Relaxed structures: Co2PdSiO4

Biaxial strain was applied to Co2PdSiO4 in the (001) plane. Positive strain is tensile. Indices refer to the conventional cell of the ordered crystal (Fmm2). The atoms and the rest of the lattice relaxed, so that the only stress is the imposed one.

Co2PdSiO4 (Fmm2), spin-polarized, relaxed in r2SCAN (VASP):
{"group": "Fmm2", "cell": {"a": 6.605, "b": 6.64, "c": 8.542}, "sites": [["Co", "8b", 0.25, 0.25, 0.2988], ["O", "8c", 0, 0.1983, 0.6626], ["O", "8d", 0.1903, 0, 0.4265], ["Pd", "4a", 0, 0, 0.989], ["Si", "4a", 0, 0, 0.5497]]}

Co2PdSiO4 (Fmm2), spin-polarized, relaxed in PBEsol (Quantum ESPRESSO):
{"group": "Fmm2", "cell": {"a": 6.366, "b": 6.566, "c": 8.668}, "sites": [["Co", "8b", 0.25, 0.25, 0.2018], ["O", "8c", 0, 0.1907, 0.5716], ["O", "8d", 0.2091, 0, 0.337], ["Pd", "4a", 0, 0, 0.0173], ["Si", "4a", 0, 0, 0.4474]]}

Co2PdSiO4 (Fmm2), spin-polarized, relaxed in mBEEF (VASP):
{"group": "Fmm2", "cell": {"a": 6.568, "b": 6.644, "c": 8.775}, "sites": [["Co", "8b", 0.25, 0.25, 0.2002], ["O", "8c", 0, 0.1982, 0.3392], ["O", "8d", 0.1902, 0, 0.5685], ["Pd", "4a", 0, 0, 0.0216], ["Si", "4a", 0, 0, 0.4481]]}

Co2PdSiO4 (Fmm2), -3% biaxial strain in the (001) plane, spin-polarized, relaxed in r2SCAN (VASP):
{"group": "Fmm2", "cell": {"a": 6.407, "b": 6.439, "c": 8.921}, "sites": [["Co", "8b", 0.25, 0.25, 0.2002], ["O", "8c", 0, 0.2033, 0.339], ["O", "8d", 0.1893, 0, 0.5705], ["Pd", "4a", 0, 0, 0.0186], ["Si", "4a", 0, 0, 0.4477]]}

Co2PdSiO4 (Fmm2), -3% biaxial strain in the (001) plane, spin-polarized, relaxed in PBEsol (Quantum ESPRESSO):
{"group": "Fmm2", "cell": {"a": 6.174, "b": 6.369, "c": 9.044}, "sites": [["Co", "8b", 0.25, 0.25, 0.2014], ["O", "8c", 0, 0.1891, 0.5682], ["O", "8d", 0.2159, 0, 0.3386], ["Pd", "4a", 0, 0, 0.0253], ["Si", "4a", 0, 0, 0.4439]]}

Co2PdSiO4 (Fmm2), -3% biaxial strain in the (001) plane, spin-polarized, relaxed in mBEEF (VASP):
{"group": "Fmm2", "cell": {"a": 6.37, "b": 6.443, "c": 9.129}, "sites": [["Co", "8b", 0.25, 0.25, 0.1994], ["O", "8c", 0, 0.2033, 0.3406], ["O", "8d", 0.1893, 0, 0.5661], ["Pd", "4a", 0, 0, 0.0276], ["Si", "4a", 0, 0, 0.4458]]}

Co2PdSiO4 (Fmm2), -1.5% biaxial strain in the (001) plane, spin-polarized, relaxed in r2SCAN (VASP):
{"group": "Fmm2", "cell": {"a": 6.506, "b": 6.539, "c": 8.735}, "sites": [["Co", "8b", 0.25, 0.25, 0.2006], ["O", "8c", 0, 0.2008, 0.3383], ["O", "8d", 0.1899, 0, 0.5719], ["Pd", "4a", 0, 0, 0.015], ["Si", "4a", 0, 0, 0.4489]]}

Co2PdSiO4 (Fmm2), -1.5% biaxial strain in the (001) plane, spin-polarized, relaxed in PBEsol (Quantum ESPRESSO):
{"group": "Fmm2", "cell": {"a": 6.27, "b": 6.467, "c": 8.859}, "sites": [["Co", "8b", 0.25, 0.25, 0.2986], ["O", "8c", 0, 0.19, 0.4302], ["O", "8d", 0.2124, 0, 0.6621], ["Pd", "4a", 0, 0, 0.9782], ["Si", "4a", 0, 0, 0.5544]]}

Co2PdSiO4 (Fmm2), -1.5% biaxial strain in the (001) plane, spin-polarized, relaxed in mBEEF (VASP):
{"group": "Fmm2", "cell": {"a": 6.469, "b": 6.543, "c": 8.958}, "sites": [["Co", "8b", 0.25, 0.25, 0.1999], ["O", "8c", 0, 0.2007, 0.3399], ["O", "8d", 0.1899, 0, 0.5672], ["Pd", "4a", 0, 0, 0.0248], ["Si", "4a", 0, 0, 0.4469]]}

Co2PdSiO4 (Fmm2), +1.5% biaxial strain in the (001) plane, spin-polarized, relaxed in r2SCAN (VASP):
{"group": "Fmm2", "cell": {"a": 6.704, "b": 6.738, "c": 8.351}, "sites": [["Co", "8b", 0.25, 0.25, 0.2018], ["O", "8c", 0, 0.196, 0.3366], ["O", "8d", 0.1904, 0, 0.5753], ["Pd", "4a", 0, 0, 0.0066], ["Si", "4a", 0, 0, 0.4516]]}

Co2PdSiO4 (Fmm2), +1.5% biaxial strain in the (001) plane, spin-polarized, relaxed in PBEsol (Quantum ESPRESSO):
{"group": "Fmm2", "cell": {"a": 6.461, "b": 6.664, "c": 8.467}, "sites": [["Co", "8b", 0.25, 0.25, 0.2974], ["O", "8c", 0, 0.191, 0.4262], ["O", "8d", 0.206, 0, 0.664], ["Pd", "4a", 0, 0, 0.9883], ["Si", "4a", 0, 0, 0.5507]]}

Co2PdSiO4 (Fmm2), +1.5% biaxial strain in the (001) plane, spin-polarized, relaxed in mBEEF (VASP):
{"group": "Fmm2", "cell": {"a": 6.666, "b": 6.742, "c": 8.608}, "sites": [["Co", "8b", 0.25, 0.25, 0.2006], ["O", "8c", 0, 0.1959, 0.3385], ["O", "8d", 0.1903, 0, 0.5699], ["Pd", "4a", 0, 0, 0.0186], ["Si", "4a", 0, 0, 0.4492]]}

Co2PdSiO4 (Fmm2), +3% biaxial strain in the (001) plane, spin-polarized, relaxed in r2SCAN (VASP) (doubtful):
{"group": "Fmm2", "cell": {"a": 6.803, "b": 6.837, "c": 8.154}, "sites": [["Co", "8b", 0.25, 0.25, 0.2973], ["O", "8c", 0, 0.1938, 0.6644], ["O", "8d", 0.1902, 0, 0.4227], ["Pd", "4a", 0, 0, 0.9986], ["Si", "4a", 0, 0, 0.547]]}

Co2PdSiO4 (Fmm2), +3% biaxial strain in the (001) plane, spin-polarized, relaxed in PBEsol (Quantum ESPRESSO):
{"group": "Fmm2", "cell": {"a": 6.556, "b": 6.763, "c": 8.256}, "sites": [["Co", "8b", 0.25, 0.25, 0.2964], ["O", "8c", 0, 0.191, 0.4236], ["O", "8d", 0.2031, 0, 0.6651], ["Pd", "4a", 0, 0, 0.9955], ["Si", "4a", 0, 0, 0.5485]]}

Co2PdSiO4 (Fmm2), +3% biaxial strain in the (001) plane, spin-polarized, relaxed in mBEEF (VASP):
{"group": "Fmm2", "cell": {"a": 6.764, "b": 6.842, "c": 8.427}, "sites": [["Co", "8b", 0.25, 0.25, 0.2008], ["O", "8c", 0, 0.1937, 0.3377], ["O", "8d", 0.19, 0, 0.5716], ["Pd", "4a", 0, 0, 0.0152], ["Si", "4a", 0, 0, 0.4503]]}

Co2PdSiO4 (Fmm2), +3% biaxial strain in the (001) plane, other dimensions held, spin-polarized, relaxed in r2SCAN (VASP):
{"group": "Fmm2", "cell": {"a": 6.803, "b": 6.837, "c": 8.543}, "sites": [["Co", "8b", 0.25, 0.25, 0.2992], ["O", "8c", 0, 0.1938, 0.6631], ["O", "8d", 0.1893, 0, 0.427], ["Pd", "4a", 0, 0, 0.9865], ["Si", "4a", 0, 0, 0.5492]]}

Co2PdSiO4 (Fmm2), +3% biaxial strain in the (001) plane, other dimensions held, spin-polarized, relaxed in PBEsol (Quantum ESPRESSO):
{"group": "Fmm2", "cell": {"a": 6.556, "b": 6.763, "c": 8.671}, "sites": [["Co", "8b", 0.25, 0.25, 0.299], ["O", "8c", 0, 0.1904, 0.428], ["O", "8d", 0.2033, 0, 0.6633], ["Pd", "4a", 0, 0, 0.9829], ["Si", "4a", 0, 0, 0.5507]]}

Co2PdSiO4 (Fmm2), +3% biaxial strain in the (001) plane, other dimensions held, spin-polarized, relaxed in mBEEF (VASP):
{"group": "Fmm2", "cell": {"a": 6.764, "b": 6.842, "c": 8.775}, "sites": [["Co", "8b", 0.25, 0.25, 0.2], ["O", "8c", 0, 0.1931, 0.3387], ["O", "8d", 0.1893, 0, 0.5683], ["Pd", "4a", 0, 0, 0.0227], ["Si", "4a", 0, 0, 0.4489]]}
